Relaxed structures: YCuO2

The amount of Si in YCuO2 was varied, by putting it in place of one O atom in cells of 64, 32 and 16 atoms. In each cell the atoms and the lattice relaxed.

YCuO2 (R-3m), relaxed in BLYP (VASP):
{"group": "R-3m", "cell": {"a": 3.591, "c": 17.364}, "sites": [["Cu", "3b", 0, 0, 0.5], ["O", "6c", 0, 0, 0.3933], ["Y", "3a", 0, 0, 0]]}

YCuO2 (R-3m), relaxed in optB88-vdW (CP2K):
{"group": "R-3m", "cell": {"a": 3.551, "c": 17.199}, "sites": [["Cu", "3b", 0, 0, 0.5], ["O", "6c", 0, 0, 0.3929], ["Y", "3a", 0, 0, 0]]}

Si substituting for O in YCuO2 (R-3m), 3.12% Si, spin-polarized, relaxed in HSE06 (our DFT code):
{"group": "R3m", "cell": {"a": 14.157, "c": 17.296}, "sites": [["Cu", "3a", 0, 0, 0.7093], ["Cu", "9b", 0.087, 0.174, 0.4146], ["Cu", "9b", 0.1672, 0.0836, 0.0873], ["Cu", "9b", 0.1676, 0.3352, 0.085], ["Cu", "18c", 0.0002, 0.243, 0.7525], ["O", "3a", 0, 0, 0.6073], ["O", "9b", 0.0052, 0.5026, 0.8559], ["O", "9b", 0.0834, 0.1668, 0.3098], ["O", "9b", 0.0893, 0.1786, 0.5189], ["O", "9b", 0.1665, 0.0832, 0.9821], ["O", "9b", 0.1668, 0.0834, 0.1923], ["O", "9b", 0.171, 0.342, 0.9806], ["O", "18c", 0.0027, 0.2505, 0.8605], ["O", "18c", 0.0875, 0.4187, 0.3114], ["Si", "3a", 0, 0, 0.8267], ["Y", "3a", 0, 0, 0.2516], ["Y", "9b", 0.0882, 0.1764, 0.9316], ["Y", "9b", 0.1671, 0.3341, 0.5853], ["Y", "9b", 0.1703, 0.0852, 0.5738], ["Y", "18c", 0.0012, 0.2506, 0.2513]]}

Si substituting for O in YCuO2 (R-3m), 3.12% Si, spin-polarized, relaxed in PBEsol (our DFT code):
{"group": "R3m", "cell": {"a": 14.102, "c": 17.088}, "sites": [["Cu", "3a", 0, 0, 0.7088], ["Cu", "9b", 0.0872, 0.1743, 0.4145], ["Cu", "9b", 0.167, 0.0835, 0.0874], ["Cu", "9b", 0.1675, 0.335, 0.0848], ["Cu", "18c", 0.0003, 0.2405, 0.7526], ["O", "3a", 0, 0, 0.606], ["O", "9b", 0.006, 0.503, 0.8557], ["O", "9b", 0.0834, 0.1669, 0.3096], ["O", "9b", 0.0896, 0.1792, 0.519], ["O", "9b", 0.1665, 0.0833, 0.9821], ["O", "9b", 0.167, 0.0835, 0.1924], ["O", "9b", 0.1716, 0.3431, 0.9803], ["O", "18c", 0.0027, 0.2499, 0.8604], ["O", "18c", 0.0881, 0.419, 0.3115], ["Si", "3a", 0, 0, 0.827], ["Y", "3a", 0, 0, 0.2516], ["Y", "9b", 0.088, 0.176, 0.9328], ["Y", "9b", 0.1672, 0.3343, 0.5857], ["Y", "9b", 0.1704, 0.0852, 0.573], ["Y", "18c", 0.0012, 0.2509, 0.2512]]}

Si substituting for O in YCuO2 (R-3m), 3.12% Si, spin-polarized, relaxed in r2SCAN (our DFT code):
{"group": "R3m", "cell": {"a": 14.182, "c": 17.205}, "sites": [["Cu", "3a", 0, 0, 0.9591], ["Cu", "9b", 0.0873, 0.1746, 0.6647], ["Cu", "9b", 0.1667, 0.0833, 0.3374], ["Cu", "9b", 0.1675, 0.335, 0.3347], ["Cu", "18c", 0.0904, 0.4235, 0.6692], ["O", "3a", 0, 0, 0.8569], ["O", "9b", 0.0057, 0.5029, 0.1055], ["O", "9b", 0.0835, 0.167, 0.56], ["O", "9b", 0.0895, 0.1791, 0.7689], ["O", "9b", 0.1666, 0.0833, 0.2323], ["O", "9b", 0.1667, 0.0833, 0.4422], ["O", "9b", 0.1713, 0.3426, 0.2305], ["O", "18c", 0.0025, 0.2503, 0.1102], ["O", "18c", 0.0879, 0.4187, 0.5617], ["Si", "3a", 0, 0, 0.0765], ["Y", "3a", 0, 0, 0.502], ["Y", "9b", 0.088, 0.176, 0.1821], ["Y", "9b", 0.1671, 0.3342, 0.8359], ["Y", "9b", 0.1704, 0.0852, 0.8231], ["Y", "18c", 0.0012, 0.2507, 0.5012]]}

Si substituting for O in YCuO2 (R-3m), 3.12% Si, spin-polarized, relaxed in r2SCAN+rVV10 (our DFT code):
{"group": "R3m", "cell": {"a": 14.128, "c": 17.178}, "sites": [["Cu", "3a", 0, 0, 0.9589], ["Cu", "9b", 0.0874, 0.1748, 0.6646], ["Cu", "9b", 0.1667, 0.0834, 0.3375], ["Cu", "9b", 0.1675, 0.335, 0.3347], ["Cu", "18c", 0.0909, 0.4238, 0.6692], ["O", "3a", 0, 0, 0.8567], ["O", "9b", 0.0061, 0.503, 0.1054], ["O", "9b", 0.0835, 0.167, 0.5601], ["O", "9b", 0.0896, 0.1792, 0.7688], ["O", "9b", 0.1667, 0.0833, 0.2325], ["O", "9b", 0.1667, 0.0833, 0.4422], ["O", "9b", 0.1715, 0.3429, 0.2305], ["O", "18c", 0.0025, 0.2501, 0.1102], ["O", "18c", 0.0882, 0.4188, 0.5617], ["Si", "3a", 0, 0, 0.0763], ["Y", "3a", 0, 0, 0.502], ["Y", "9b", 0.0879, 0.1759, 0.1823], ["Y", "9b", 0.1671, 0.3342, 0.8362], ["Y", "9b", 0.1704, 0.0852, 0.8226], ["Y", "18c", 0.0012, 0.2508, 0.5011]]}

Si substituting for O in YCuO2 (R-3m), 6.25% Si, spin-polarized, relaxed in HSE06 (our DFT code):
32
Lattice="3.5354 6.1434 0.2743 -3.5483 6.1506 0.2833 -0.0109 -3.5759 11.1629" pbc="T T T"
Y 1.741 8.965 0.445
Y -1.739 8.967 0.49
O 1.795 4.845 1.201
O -1.784 4.854 1.159
O 0.005 7.871 1.392
Si -0.026 1.265 2.074
Cu -1.924 5.389 2.96
Cu 1.993 5.526 2.966
Cu -0.738 3.054 3.106
Cu 0.112 8.3 3.189
O -1.778 5.631 4.809
O 1.763 5.65 4.832
O -0.046 2.656 4.887
O 0.002 8.703 4.978
Y -0.002 -1.572 5.534
Y 1.737 1.526 5.634
Y -1.772 1.511 5.749
Y -0.012 4.607 5.883
O 0.012 0.409 6.695
O -1.82 3.538 6.847
O 1.795 3.513 6.812
O -0.047 6.616 6.956
Cu 0.021 0.293 8.523
Cu 1.794 3.481 8.624
Cu -1.809 3.514 8.653
Cu -0.052 6.453 8.752
O 0.01 0.226 10.362
O 1.782 3.42 10.443
O -1.788 3.438 10.466
O -0.033 6.335 10.567
Y 0.002 2.312 11.426
Y -0.005 8.365 11.461

Si substituting for O in YCuO2 (R-3m), 6.25% Si, spin-polarized, relaxed in PBEsol (our DFT code):
32
Lattice="3.5303 6.122 0.2594 -3.5208 6.1166 0.2617 -0.0069 -3.5862 11.0155" pbc="T T T"
Y 1.754 8.934 0.433
Y -1.719 8.943 0.522
O -1.782 4.86 1.094
O 1.791 4.867 1.184
O 0.033 7.817 1.364
Si 0.037 1.258 2.109
Cu -1.972 5.358 2.882
Cu 2.078 5.603 2.905
Cu -0.853 3.017 3.058
Cu 0.234 8.253 3.127
O -1.751 5.559 4.714
O -0.053 2.59 4.78
O 1.768 5.612 4.759
O 0.043 8.628 4.897
Y 0.002 -1.595 5.45
Y 1.737 1.484 5.517
Y -1.755 1.465 5.712
Y 0.005 4.553 5.764
O 0.042 0.374 6.604
O -1.789 3.503 6.745
O 1.796 3.46 6.682
O -0.051 6.546 6.842
Cu 0.074 0.219 8.41
Cu -1.809 3.549 8.534
Cu 1.816 3.461 8.477
Cu -0.083 6.363 8.622
O 0.032 0.192 10.227
O -1.777 3.441 10.328
O 1.777 3.406 10.276
O -0.025 6.276 10.42
Y 0.01 2.288 11.231
Y 0.005 8.323 11.254

Si substituting for O in YCuO2 (R-3m), 6.25% Si, spin-polarized, relaxed in r2SCAN (our DFT code):
32
Lattice="3.5458 6.1549 0.2702 -3.5461 6.1546 0.2823 -0.0196 -3.5821 11.0972" pbc="T T T"
Y 1.76 8.979 0.446
Y -1.731 8.983 0.542
O -1.789 4.875 1.127
O 1.806 4.879 1.203
O 0.031 7.864 1.399
Si 0.007 1.251 2.093
Cu -1.935 5.357 2.925
Cu 2.049 5.605 2.941
Cu -0.817 3.003 3.089
Cu 0.2 8.315 3.174
O -0.073 2.645 4.849
O -1.779 5.624 4.759
O 1.759 5.669 4.803
O 0.02 8.705 4.95
Y -0.01 -1.577 5.488
Y 1.731 1.522 5.569
Y -1.781 1.503 5.767
Y -0.014 4.61 5.834
O 0.025 0.398 6.661
O 1.795 3.508 6.751
O -1.824 3.552 6.816
O -0.07 6.614 6.92
Cu 0.05 0.264 8.478
Cu 1.799 3.494 8.553
Cu -1.82 3.567 8.612
Cu -0.089 6.433 8.707
O 0.02 0.218 10.305
O 1.773 3.439 10.361
O -1.793 3.473 10.413
O -0.041 6.331 10.512
Y -0.001 2.32 11.337
Y -0.007 8.387 11.36

Si substituting for O in YCuO2 (R-3m), 6.25% Si, spin-polarized, relaxed in r2SCAN+rVV10 (our DFT code):
32
Lattice="3.5323 6.1338 0.292 -3.5315 6.1331 0.3003 -0.0138 -3.5313 11.0473" pbc="T T T"
Y 1.752 8.931 0.464
Y -1.731 8.932 0.599
O -1.785 4.836 1.143
O 1.791 4.847 1.227
O 0.038 7.808 1.427
Si -0.009 1.233 2.103
Cu -1.922 5.359 2.926
Cu 2.011 5.575 2.957
Cu -0.776 3.031 3.062
Cu 0.218 8.289 3.189
O -0.068 2.677 4.832
O -1.759 5.639 4.755
O 1.75 5.689 4.813
O 0.036 8.716 4.953
Y -0.004 -1.537 5.457
Y 1.732 1.553 5.535
Y -1.767 1.533 5.757
Y -0.009 4.628 5.837
O 0.038 0.428 6.634
O 1.797 3.52 6.734
O -1.814 3.57 6.809
O -0.069 6.628 6.92
Cu 0.068 0.289 8.447
Cu 1.8 3.503 8.531
Cu -1.814 3.594 8.601
Cu -0.1 6.44 8.703
O 0.031 0.241 10.27
O 1.769 3.451 10.334
O -1.787 3.494 10.398
O -0.048 6.332 10.505
Y 0.001 2.334 11.298
Y -0.006 8.381 11.356

Si substituting for O in YCuO2 (R-3m), 12.5% Si, relaxed in HSE06 (our DFT code):
16
Lattice="0 4.0757 5.6776 -3.8784 1.6159 -5.3862 -3.8784 -1.6159 5.3862" pbc="T T T"
Si -3.881 1.914 -4.414
Cu -5.038 1.043 -2.675
Cu -2.725 1.043 -2.675
Cu -3.881 3.274 -2.698
O -3.881 3.958 -0.962
O -5.781 1.088 -0.813
O -1.982 1.088 -0.813
Y -3.881 0.129 0.153
Y -5.698 3.1 0.27
Y -2.065 3.1 0.27
O -3.881 2.119 1.186
Cu -3.881 2.253 2.994
O -3.881 2.168 4.797
O -5.185 2.925 7.228
O -2.578 2.925 7.228
Y -3.881 2.83 9.203

Si substituting for O in YCuO2 (R-3m), 12.5% Si, relaxed in PBEsol (our DFT code):
16
Lattice="0 4.0209 5.6457 -3.8878 1.5451 -5.3208 -3.8878 -1.5451 5.3208" pbc="T T T"
Si -3.891 1.765 -4.366
Cu -3.891 3.138 -2.678
Cu -5.038 0.9 -2.615
Cu -2.744 0.9 -2.615
O -3.891 3.851 -0.972
O -5.829 1.062 -0.782
O -1.953 1.062 -0.782
Y -3.891 0.154 0.1
Y -2.084 3.063 0.292
O -3.891 2.08 1.2
Cu -3.891 2.393 2.996
O -3.891 2.114 4.789
Y -1.81 1.518 5.613
O -5.193 2.936 7.18
O -2.589 2.936 7.18
Y -3.891 2.875 9.095

Si substituting for O in YCuO2 (R-3m), 12.5% Si, relaxed in r2SCAN (our DFT code):
16
Lattice="0 4.0384 5.6698 -3.912 1.5865 -5.3683 -3.912 -1.5865 5.3683" pbc="T T T"
Si -3.915 1.875 -4.39
Cu -5.062 0.973 -2.678
Cu -2.768 0.973 -2.678
Cu -3.915 3.206 -2.681
O -3.915 3.903 -0.962
O -5.824 1.073 -0.824
O -2.006 1.073 -0.824
Y -3.915 0.139 0.121
Y -5.74 3.076 0.284
Y -2.09 3.076 0.284
O -3.915 2.099 1.201
Cu -3.915 2.302 3.004
O -3.915 2.118 4.801
O -5.222 2.919 7.23
O -2.609 2.919 7.23
Y -3.915 2.854 9.177

Si substituting for O in YCuO2 (R-3m), 12.5% Si, relaxed in BLYP (VASP):
16
Lattice="0 4.1895 5.7137 -3.9112 1.7416 -5.4782 -3.9112 -1.7416 5.4782" pbc="T T T"
Si -3.914 2.255 -4.508
Cu -5.081 1.239 -2.794
Cu -2.747 1.239 -2.794
Cu -3.914 3.495 -2.683
O -5.802 1.109 -0.865
O -2.027 1.109 -0.865
O -3.914 4.159 -0.872
Y -3.914 0.09 0.153
Y -5.766 3.165 0.255
Y -2.063 3.165 0.255
O -3.914 2.151 1.175
Cu -3.914 2.219 3.01
O -3.914 2.192 4.839
O -5.242 2.944 7.283
O -2.587 2.944 7.283
Y -3.914 2.777 9.29

Si substituting for O in YCuO2 (R-3m), 12.5% Si, relaxed in r2SCAN+rVV10 (our DFT code):
16
Lattice="0 4.0132 5.6775 -3.913 1.5452 -5.3531 -3.913 -1.5452 5.3531" pbc="T T T"
Si -3.916 1.807 -4.377
Cu -5.062 0.919 -2.661
Cu -2.771 0.919 -2.661
Cu -3.916 3.156 -2.682
O -3.916 3.853 -0.968
O -5.828 1.06 -0.814
O -2.004 1.06 -0.814
Y -3.916 0.143 0.111
Y -5.734 3.054 0.297
Y -2.098 3.054 0.297
O -3.916 2.076 1.213
Cu -3.916 2.309 3.015
O -3.916 2.095 4.81
O -5.221 2.92 7.235
O -2.611 2.92 7.235
Y -3.916 2.892 9.172

Si substituting for O in YCuO2 (R-3m), 12.5% Si, relaxed in optB88-vdW (CP2K):
16
Lattice="0 4.0728 5.7155 -3.9366 1.5883 -5.4031 -3.9366 -1.5883 5.4031" pbc="T T T"
Si -3.94 1.884 -4.441
Cu -5.098 0.979 -2.684
Cu -2.782 0.979 -2.684
Cu -3.94 3.264 -2.731
O -3.94 3.939 -0.949
O -5.882 1.072 -0.791
O -1.997 1.072 -0.791
Y -3.94 0.141 0.119
Y -5.782 3.094 0.289
Y -2.098 3.094 0.289
O -3.94 2.113 1.192
Cu -3.94 2.284 3.028
O -3.94 2.133 4.854
O -5.25 2.946 7.27
O -2.629 2.946 7.27
Y -3.94 2.887 9.236
